Relaxed structures: Mg2Zn3Se3Te2

In Mg2Zn3Se3Te2, every Mg atom was replaced by Be, Cd or Hg. Each began in the structure of Mg2Zn3Se3Te2, and the atoms and the lattice relaxed within its symmetry.

Mg2Zn3Se3Te2 (Cm), relaxed in PBEsol (VASP):
{"group": "Cm", "cell": {"a": 13.956, "b": 4.188, "c": 10.328, "beta": 119.85}, "sites": [["Mg", "2a", 0.1907, 0, 0.7888], ["Mg", "2a", 0.3049, 0.5, 0.188], ["Se", "2a", 0.2059, 0, 0.549], ["Se", "2a", 0.2952, 0.5, 0.9348], ["Se", "2a", 0.4921, 0.5, 0.7527], ["Te", "2a", 0.0924, 0.5, 0.1449], ["Te", "2a", 0.4156, 0, 0.374], ["Zn", "2a", 0.1157, 0.5, 0.4135], ["Zn", "2a", 0.4005, 0, 0.6174], ["Zn", "2a", 0.4871, 0.5, 0.9868]]}

Be2Zn3Se3Te2 (Cm), relaxed in PBEsol (VASP):
{"group": "Cm", "cell": {"a": 13.153, "b": 3.977, "c": 9.696, "beta": 119.31}, "sites": [["Be", "2a", 0.1981, 0, 0.8067], ["Be", "2a", 0.2976, 0.5, 0.1737], ["Se", "2a", 0.0106, 0, 0.7501], ["Se", "2a", 0.209, 0, 0.584], ["Se", "2a", 0.284, 0.5, 0.9356], ["Te", "2a", 0.1076, 0.5, 0.154], ["Te", "2a", 0.3909, 0, 0.3287], ["Zn", "2a", 0.1134, 0.5, 0.4262], ["Zn", "2a", 0.403, 0, 0.6058], ["Zn", "2a", 0.4858, 0.5, 0.9851]]}

Be2Zn3Se3Te2 (Cm), relaxed in r2SCAN (VASP):
{"group": "Cm", "cell": {"a": 13.246, "b": 4.003, "c": 9.761, "beta": 119.37}, "sites": [["Be", "2a", 0.1976, 0, 0.8057], ["Be", "2a", 0.2975, 0.5, 0.1739], ["Se", "2a", 0.0103, 0, 0.7502], ["Se", "2a", 0.209, 0, 0.5836], ["Se", "2a", 0.2844, 0.5, 0.9362], ["Te", "2a", 0.1071, 0.5, 0.1535], ["Te", "2a", 0.3916, 0, 0.3299], ["Zn", "2a", 0.1135, 0.5, 0.4256], ["Zn", "2a", 0.4031, 0, 0.6062], ["Zn", "2a", 0.4859, 0.5, 0.9852]]}

Cd2Zn3Se3Te2 (Cm), relaxed in PBEsol (VASP):
{"group": "Cm", "cell": {"a": 14.059, "b": 4.221, "c": 10.39, "beta": 119.77}, "sites": [["Cd", "2a", 0.189, 0, 0.7869], ["Cd", "2a", 0.3042, 0.5, 0.1943], ["Se", "2a", 0.2053, 0, 0.5428], ["Se", "2a", 0.2996, 0.5, 0.9391], ["Se", "2a", 0.4882, 0.5, 0.7506], ["Te", "2a", 0.09, 0.5, 0.1428], ["Te", "2a", 0.4197, 0, 0.3789], ["Zn", "2a", 0.1162, 0.5, 0.4112], ["Zn", "2a", 0.3998, 0, 0.6169], ["Zn", "2a", 0.4881, 0.5, 0.9865]]}

Cd2Zn3Se3Te2 (Cm), relaxed in r2SCAN (VASP):
{"group": "Cm", "cell": {"a": 14.167, "b": 4.25, "c": 10.466, "beta": 119.83}, "sites": [["Cd", "2a", 0.1887, 0, 0.7863], ["Cd", "2a", 0.3043, 0.5, 0.1942], ["Se", "2a", 0.2057, 0, 0.5424], ["Se", "2a", 0.2997, 0.5, 0.9388], ["Se", "2a", 0.488, 0.5, 0.7511], ["Te", "2a", 0.0899, 0.5, 0.1428], ["Te", "2a", 0.42, 0, 0.3797], ["Zn", "2a", 0.1159, 0.5, 0.4113], ["Zn", "2a", 0.3997, 0, 0.6172], ["Zn", "2a", 0.4879, 0.5, 0.9864]]}

Hg2Zn3Se3Te2 (Cm), relaxed in PBEsol (VASP):
{"group": "Cm", "cell": {"a": 14.075, "b": 4.236, "c": 10.41, "beta": 119.65}, "sites": [["Hg", "2a", 0.188, 0, 0.7865], ["Hg", "2a", 0.3038, 0.5, 0.197], ["Se", "2a", 0.2053, 0, 0.5407], ["Se", "2a", 0.3009, 0.5, 0.9407], ["Se", "2a", 0.4867, 0.5, 0.7496], ["Te", "2a", 0.0891, 0.5, 0.1418], ["Te", "2a", 0.4211, 0, 0.3802], ["Zn", "2a", 0.1169, 0.5, 0.4108], ["Zn", "2a", 0.3997, 0, 0.6165], ["Zn", "2a", 0.4885, 0.5, 0.9862]]}

Hg2Zn3Se3Te2 (Cm), relaxed in r2SCAN (VASP):
{"group": "Cm", "cell": {"a": 14.183, "b": 4.263, "c": 10.482, "beta": 119.72}, "sites": [["Hg", "2a", 0.1875, 0, 0.7864], ["Hg", "2a", 0.3039, 0.5, 0.1973], ["Se", "2a", 0.2056, 0, 0.5403], ["Se", "2a", 0.3013, 0.5, 0.9406], ["Se", "2a", 0.4862, 0.5, 0.7497], ["Te", "2a", 0.089, 0.5, 0.1416], ["Te", "2a", 0.4217, 0, 0.381], ["Zn", "2a", 0.1169, 0.5, 0.4108], ["Zn", "2a", 0.3994, 0, 0.6164], ["Zn", "2a", 0.4884, 0.5, 0.9859]]}

Cd2Zn3Se3Te2 (Cm), held on the lattice of Mg2Zn3Se3Te2, relaxed in HSE06 (VASP):
{"group": "Cm", "cell": {"a": 14.047, "b": 4.224, "c": 10.397, "beta": 119.75}, "sites": [["Cd", "2a", 0.1956, 0, 0.8059], ["Cd", "2a", 0.3111, 0.5, 0.2133], ["Se", "2a", 0.0116, 0, 0.2492], ["Se", "2a", 0.201, 0, 0.0614], ["Se", "2a", 0.2947, 0.5, 0.457], ["Te", "2a", 0.0807, 0.5, 0.6214], ["Te", "2a", 0.4098, 0, 0.8571], ["Zn", "2a", 0.012, 0, 0.0134], ["Zn", "2a", 0.1, 0.5, 0.3827], ["Zn", "2a", 0.3836, 0, 0.5885]]}

Cd2Zn3Se3Te2 (Cm), held on the lattice of Mg2Zn3Se3Te2, relaxed in PBEsol (VASP):
{"group": "Cm", "cell": {"a": 13.956, "b": 4.188, "c": 10.328, "beta": 119.85}, "sites": [["Cd", "2a", 0.1958, 0, 0.806], ["Cd", "2a", 0.3118, 0.5, 0.2141], ["Se", "2a", 0.0119, 0, 0.249], ["Se", "2a", 0.2007, 0, 0.0613], ["Se", "2a", 0.2946, 0.5, 0.4574], ["Te", "2a", 0.0799, 0.5, 0.6204], ["Te", "2a", 0.41, 0, 0.857], ["Zn", "2a", 0.012, 0, 0.0133], ["Zn", "2a", 0.0999, 0.5, 0.3827], ["Zn", "2a", 0.3834, 0, 0.5887]]}

Cd2Zn3Se3Te2 (Cm), held on the lattice of Mg2Zn3Se3Te2, relaxed in r2SCAN (VASP):
{"group": "Cm", "cell": {"a": 14.007, "b": 4.211, "c": 10.367, "beta": 119.85}, "sites": [["Cd", "2a", 0.1878, 0, 0.7847], ["Cd", "2a", 0.3044, 0.5, 0.194], ["Se", "2a", 0.206, 0, 0.5419], ["Se", "2a", 0.2989, 0.5, 0.9379], ["Se", "2a", 0.4878, 0.5, 0.7515], ["Te", "2a", 0.0896, 0.5, 0.1428], ["Te", "2a", 0.4205, 0, 0.3804], ["Zn", "2a", 0.1167, 0.5, 0.4117], ["Zn", "2a", 0.4007, 0, 0.6183], ["Zn", "2a", 0.4876, 0.5, 0.9869]]}
